Triclinic Zr2Mo3WO16 from first principles

Zr2Mo3WO16 was modelled from ZrMo2O8 (C2/c) by replacing 25% of the Mo by W in an ordered pattern.

The geometry is from r2SCAN (VASP, 520 eV cutoff). Single-point runs followed with the hybrid HSE06 (VASP). Values from PBEsol (VASP) follow a separate relaxation.

Computing times, on virtual CPUs of a shared Intel Xeon server
Method | k-points | One run
r2SCAN (VASP) | 3×3×3 | 5.6 min on 4 CPUs
PBEsol (VASP) | 3×3×3 | 4.7 min on 2 CPUs
HSE06 (VASP) | 2×2×2 | 8.1 min on 16 CPUs
One run is the wall time to compute the 22-atom cell from scratch, at fixed geometry with those k-points, plus any analysis of its bands, orbitals and charges, which differs between methods.

Spin-orbit coupling is left out of the properties listed below, though the crystal holds W. Optical values are for the mean permittivity over polarisations, from direct transitions, broadened by 0.1 eV or more, and lack excitons, local fields and phonons. They have a k-mesh of their own (4×4×4), which can leave them a few per cent off. For HSE06 they come from the transitions of r2SCAN, all moved by the difference between the direct gaps, which can jump by a few tenths of an eV where that gap changes its k-point or its bands. The onset of absorption is not the band gap. In tests on known crystals, it was typically 23% too low in PBEsol and 8% too low in r2SCAN, but 9% too high with the hybrid HSE06. In tests on transparent crystals, the index at 589 nm was typically 11% too high in PBEsol and 6% too high in r2SCAN, and 3 or 4% off with the hybrid HSE06.

The crystal is triclinic (P1). Its primitive cell in extended XYZ format, in Å:
22
Lattice="5.7887 -3.9197 0.0128 5.7927 3.9249 0.0174 -4.0231 0.0017 6.3173" pbc="T T T"
O 4.54 -3.017 3.666
O 3.024 3.038 2.659
O 1.011 -3.02 5.828
O 6.555 3.041 0.533
O 4.72 -0.241 4.226
O 2.865 0.278 2.14
O 0.819 -0.272 5.277
O 6.698 0.278 1.051
O 6.327 -2.311 1.837
O 1.266 2.307 4.505
O 3.236 -2.319 1.344
O 4.3 2.323 4.997
O 3.795 -2.61 5.943
O 3.789 2.609 0.407
O 1.75 -2.619 3.558
O 5.79 2.613 2.787
Zr 4.786 -3.757 1.598
Zr 2.765 3.767 4.751
W 5.284 -1.746 4.831
Mo 2.287 1.745 1.543
Mo 0.254 -1.753 4.688
Mo 7.279 1.743 1.655

Property | r2SCAN | HSE06 | PBEsol
Band gap (eV) | 3.37 | 4.43 | 2.98
Formation energy (eV/atom) | −2.607 | n/a | −2.464
Volume per atom (Å³) | 13.07 | n/a | 12.88
Onset of strong absorption (10 per μm), in eV | 3.75 | 4.77 | 3.36
Reflectance at 589 nm (%) | 16.9 | 14.4 | 19.5

In r2SCAN the gap is nearly direct; the valence edge is mainly O p; the conduction edge is mainly Mo d and O p.